Relaxed structures: Al4C2SSe

In Al4C2SSe, every Al atom was replaced by Sc, Ga or In. Each began in the structure of Al4C2SSe, and the atoms and the lattice relaxed within its symmetry.

Al4C2SSe (I-4), relaxed in PBEsol (GPAW):
{"group": "I-4", "cell": {"a": 5.105, "c": 9.738}, "sites": [["Al", "8g", 0.1688, 0.2445, 0.8725], ["C", "2a", 0, 0, 0], ["C", "2d", 0, 0.5, 0.75], ["S", "2c", 0, 0.5, 0.25], ["Se", "2b", 0, 0, 0.5]]}

Al4C2SSe (I-4), relaxed in SOGGA (VASP):
{"group": "I-4", "cell": {"a": 5.089, "c": 9.699}, "sites": [["Al", "8g", 0.1686, 0.2443, 0.8724], ["C", "2a", 0, 0, 0], ["C", "2d", 0, 0.5, 0.75], ["S", "2c", 0, 0.5, 0.25], ["Se", "2b", 0, 0, 0.5]]}

Al4C2SSe (I-4), relaxed in optB88-vdW (VASP):
{"group": "I-4", "cell": {"a": 5.128, "c": 9.781}, "sites": [["Al", "8g", 0.1681, 0.2446, 0.8726], ["C", "2a", 0, 0, 0], ["C", "2d", 0, 0.5, 0.75], ["S", "2c", 0, 0.5, 0.25], ["Se", "2b", 0, 0, 0.5]]}

Al4C2SSe (I-4), relaxed in MS2 (GPAW):
{"group": "I-4", "cell": {"a": 5.093, "c": 9.752}, "sites": [["Al", "8g", 0.1694, 0.2447, 0.8727], ["C", "2a", 0, 0, 0], ["C", "2d", 0, 0.5, 0.75], ["S", "2c", 0, 0.5, 0.25], ["Se", "2b", 0, 0, 0.5]]}

Al4C2SSe (I-4), relaxed in HSE06 (VASP):
{"group": "I-4", "cell": {"a": 5.092, "c": 9.724}, "sites": [["Al", "8g", 0.1684, 0.2448, 0.8726], ["C", "2a", 0, 0, 0], ["C", "2d", 0, 0.5, 0.75], ["S", "2c", 0, 0.5, 0.25], ["Se", "2b", 0, 0, 0.5]]}

Ga4C2SSe (I-4), relaxed in PBEsol (GPAW):
{"group": "I-4", "cell": {"a": 5.18, "c": 9.957}, "sites": [["C", "2a", 0, 0, 0], ["C", "2d", 0, 0.5, 0.75], ["Ga", "8g", 0.1716, 0.2451, 0.8729], ["S", "2c", 0, 0.5, 0.25], ["Se", "2b", 0, 0, 0.5]]}

Ga4C2SSe (I-4), relaxed in optB88-vdW (VASP):
{"group": "I-4", "cell": {"a": 5.201, "c": 9.955}, "sites": [["C", "2a", 0, 0, 0], ["C", "2d", 0, 0.5, 0.75], ["Ga", "8g", 0.1679, 0.2453, 0.873], ["S", "2c", 0, 0.5, 0.25], ["Se", "2b", 0, 0, 0.5]]}

Ga4C2SSe (I-4), relaxed in MS2 (GPAW):
{"group": "I-4", "cell": {"a": 5.185, "c": 9.979}, "sites": [["C", "2a", 0, 0, 0], ["C", "2d", 0, 0.5, 0.75], ["Ga", "8g", 0.1714, 0.2455, 0.873], ["S", "2c", 0, 0.5, 0.25], ["Se", "2b", 0, 0, 0.5]]}

Ga4C2SSe (I-4), relaxed in HSE06 (VASP):
{"group": "I-4", "cell": {"a": 5.158, "c": 9.872}, "sites": [["C", "2a", 0, 0, 0], ["C", "2d", 0, 0.5, 0.75], ["Ga", "8g", 0.168, 0.2455, 0.873], ["S", "2c", 0, 0.5, 0.25], ["Se", "2b", 0, 0, 0.5]]}

In4C2SSe (I-4), relaxed in PBEsol (GPAW):
{"group": "I-4", "cell": {"a": 5.598, "c": 10.703}, "sites": [["C", "2a", 0, 0, 0], ["C", "2d", 0, 0.5, 0.75], ["In", "8g", 0.1738, 0.2452, 0.8728], ["S", "2c", 0, 0.5, 0.25], ["Se", "2b", 0, 0, 0.5]]}

In4C2SSe (I-4), relaxed in SOGGA (VASP):
{"group": "I-4", "cell": {"a": 5.593, "c": 10.673}, "sites": [["C", "2a", 0, 0, 0], ["C", "2d", 0, 0.5, 0.75], ["In", "8g", 0.1736, 0.245, 0.8727], ["S", "2c", 0, 0.5, 0.25], ["Se", "2b", 0, 0, 0.5]]}

In4C2SSe (I-4), relaxed in optB88-vdW (VASP):
{"group": "I-4", "cell": {"a": 5.686, "c": 10.841}, "sites": [["C", "2a", 0, 0, 0], ["C", "2d", 0, 0.5, 0.75], ["In", "8g", 0.173, 0.2453, 0.8729], ["S", "2c", 0, 0.5, 0.25], ["Se", "2b", 0, 0, 0.5]]}

In4C2SSe (I-4), relaxed in MS2 (GPAW):
{"group": "I-4", "cell": {"a": 5.62, "c": 10.748}, "sites": [["C", "2a", 0, 0, 0], ["C", "2d", 0, 0.5, 0.75], ["In", "8g", 0.1734, 0.2454, 0.8729], ["S", "2c", 0, 0.5, 0.25], ["Se", "2b", 0, 0, 0.5]]}

In4C2SSe (I-4), relaxed in HSE06 (VASP):
{"group": "I-4", "cell": {"a": 5.631, "c": 10.74}, "sites": [["C", "2a", 0, 0, 0], ["C", "2d", 0, 0.5, 0.75], ["In", "8g", 0.1729, 0.2455, 0.8729], ["S", "2c", 0, 0.5, 0.25], ["Se", "2b", 0, 0, 0.5]]}

Ga4C2SSe (I-4), held on the lattice of Al4C2SSe, relaxed in r2SCAN (VASP):
{"group": "I-4", "cell": {"a": 5.094, "c": 9.738}, "sites": [["C", "2a", 0, 0, 0], ["C", "2d", 0, 0.5, 0.75], ["Ga", "8g", 0.1699, 0.245, 0.8728], ["S", "2c", 0, 0.5, 0.25], ["Se", "2b", 0, 0, 0.5]]}

Ga4C2SSe (I-4), held on the lattice of Al4C2SSe, relaxed in PBEsol (GPAW):
{"group": "I-4", "cell": {"a": 5.105, "c": 9.738}, "sites": [["C", "2a", 0, 0, 0], ["C", "2d", 0, 0.5, 0.75], ["Ga", "8g", 0.173, 0.2448, 0.8727], ["S", "2c", 0, 0.5, 0.25], ["Se", "2b", 0, 0, 0.5]]}

Ga4C2SSe (I-4), held on the lattice of Al4C2SSe, relaxed in optB88-vdW (VASP):
{"group": "I-4", "cell": {"a": 5.128, "c": 9.781}, "sites": [["C", "2a", 0, 0, 0], ["C", "2d", 0, 0.5, 0.75], ["Ga", "8g", 0.169, 0.2449, 0.8728], ["S", "2c", 0, 0.5, 0.25], ["Se", "2b", 0, 0, 0.5]]}

Ga4C2SSe (I-4), held on the lattice of Al4C2SSe, relaxed in MS2 (GPAW):
{"group": "I-4", "cell": {"a": 5.093, "c": 9.752}, "sites": [["C", "2a", 0, 0, 0], ["C", "2d", 0, 0.5, 0.75], ["Ga", "8g", 0.173, 0.245, 0.8728], ["S", "2c", 0, 0.5, 0.25], ["Se", "2b", 0, 0, 0.5]]}

Ga4C2SSe (I-4), held on the lattice of Al4C2SSe, relaxed in HSE06 (VASP):
{"group": "I-4", "cell": {"a": 5.092, "c": 9.724}, "sites": [["C", "2a", 0, 0, 0], ["C", "2d", 0, 0.5, 0.75], ["Ga", "8g", 0.1691, 0.2451, 0.8728], ["S", "2c", 0, 0.5, 0.25], ["Se", "2b", 0, 0, 0.5]]}
